Computed properties of Zr4FeNiAs2 (Pm)

The starting structure is a calculated one from the Open Quantum Materials Database.

The geometry is from r2SCAN (our DFT code, 500 eV cutoff) under symmetry constraints. Values from the hybrid HSE06 (our DFT code), PBEsol (VASP) and the machine-learned potential MACE-MPA-0 follow a separate relaxation.

Computing times, on virtual CPUs of a shared AMD EPYC server
Method | k-points | One run
r2SCAN (our DFT code) | 7×9×5 | 2.1 min on 1 CPU
r2SCAN (VASP) | 7×9×5 | not given
PBEsol (VASP) | 7×9×5 | not given
MS2 (VASP) | 7×9×5 | not given
HSE06 (our DFT code) | 6×7×4 | 2 min on 4 CPUs
MACE-MPA-0 | n/a | under 1 s on 1 CPU
PBEsol+DMFT (w2dynamics) | 10×8×6 | not given
One run is the wall time to compute the 8-atom cell from scratch, at fixed geometry with those k-points, plus any analysis of its bands, orbitals and charges, which differs between methods. DMFT's k-points and times are for primitive cells, which can have fewer atoms, and one run covers its bands and all the iterations of its loop.

The properties listed below are for a state with no moment on Fe or Ni. HSE06 tends to make a metal's bands too wide and its moments too large, so a GGA is often nearer to measurement. The density of states is a broadened average over interpolated bands, and can be 20% or more from the value at the Fermi level itself. The k-mesh alone can make changes of about 3% in the density of states, so its trend here is hardly resolved.

{"space_group": "Pm (No. 6)", "abc_angstrom": [5.353, 3.706, 7.571], "angles": [90, 109.6, 90], "sites": [["Fe", "1a", 0.607, 0, 0.1346], ["Ni", "1b", 0.8671, 0.5, 0.7187], ["As", "1a", 0.0966, 0, 0.6403], ["As", "1b", 0.3627, 0.5, 0.2221], ["Zr", "1a", 0.9979, 0, 0.9964], ["Zr", "1a", 0.5332, 0, 0.5133], ["Zr", "1b", 0.9221, 0.5, 0.3402], ["Zr", "1b", 0.4651, 0.5, 0.8781]]}

At 0 K, MACE-MPA-0 finds no imaginary vibration in a supercell of 32 atoms.

Formation energy (eV/atom): r2SCAN gives −0.792, HSE06 gives −0.717, PBEsol gives −0.832, MACE-MPA-0 gives −0.760
Volume per atom (Å³): r2SCAN gives 17.69, HSE06 gives 17.51, PBEsol gives 17.22, MACE-MPA-0 gives 17.66
Bulk modulus (GPa): MACE-MPA-0 gives 130
Density of states at E_F (states/eV per atom): r2SCAN gives 0.71, HSE06 gives 0.53, PBEsol gives 0.82

It has no band gap in r2SCAN, and the states at the Fermi level are mainly Zr d and Fe d. It has none in HSE06 either. Dynamical mean-field theory (PBEsol+DMFT in w2dynamics; U = 6.6 eV and J = 0.82 eV on Fe d; U = 8.5 eV and J = 0.93 eV on Ni d; a static U of 2 eV on As p) describes the paramagnet at 600 K. Such results depend on U and J, and some true Mott insulators stay metals. The paramagnet is a Fermi liquid. It has a mass enhancement of 1.2 and no large unscreened d moment.